Relaxed structures: GeSi3O8

In GeSi3O8, every Ge atom was replaced by Sn or Hf. Each began in the structure of GeSi3O8, and the atoms and the lattice relaxed within its symmetry.

SnSi3O8 (C2/m), relaxed in LDA (VASP):
{"group": "C2/m", "cell": {"a": 8.508, "b": 5.657, "c": 4.326, "beta": 91.58}, "sites": [["O", "4i", 0.1531, 0.5, 0.6506], ["O", "4i", 0.1576, 0, 0.7096], ["O", "8j", 0.1031, 0.2218, 0.2042], ["Si", "2a", 0, 0, 0], ["Si", "4f", 0.25, 0.25, 0.5], ["Sn", "2b", 0, 0.5, 0]]}

HfSi3O8 (C2/m), relaxed in LDA (VASP):
{"group": "C2/m", "cell": {"a": 8.502, "b": 5.708, "c": 4.322, "beta": 92.27}, "sites": [["Hf", "2b", 0, 0.5, 0], ["O", "4i", 0.1534, 0.5, 0.6494], ["O", "4i", 0.1601, 0, 0.7184], ["O", "8j", 0.1014, 0.2197, 0.2086], ["Si", "2a", 0, 0, 0], ["Si", "4f", 0.25, 0.25, 0.5]]}

HfSi3O8 (C2/m), held on the lattice of GeSi3O8, relaxed in LDA (VASP):
{"group": "C2/m", "cell": {"a": 8.42, "b": 5.451, "c": 4.222, "beta": 90.41}, "sites": [["Hf", "2b", 0, 0.5, 0], ["O", "4i", 0.1533, 0.5, 0.6501], ["O", "4i", 0.1574, 0, 0.7181], ["O", "8j", 0.1035, 0.22, 0.2109], ["Si", "2a", 0, 0, 0], ["Si", "4f", 0.25, 0.25, 0.5]]}
